Relaxed structures: InAlN2

In InAlN2, every Al atom was replaced by Sc or Ga. Each began in the structure of InAlN2, and the atoms and the lattice relaxed within its symmetry.

InScN2 (R3m), relaxed in PBEsol (Quantum ESPRESSO):
{"group": "R3m", "cell": {"a": 3.483, "c": 16.848}, "sites": [["In", "3a", 0, 0, 0.0006], ["N", "3a", 0, 0, 0.129], ["N", "3a", 0, 0, 0.6218], ["Sc", "3a", 0, 0, 0.4986]]}

InScN2 (R3m), held on the lattice of InAlN2, relaxed in PBE (ABINIT):
{"group": "R3m", "cell": {"a": 3.33, "c": 16.563}, "sites": [["In", "3a", 0, 0, 0.0019], ["N", "3a", 0, 0, 0.1283], ["N", "3a", 0, 0, 0.6205], ["Sc", "3a", 0, 0, 0.4993]]}
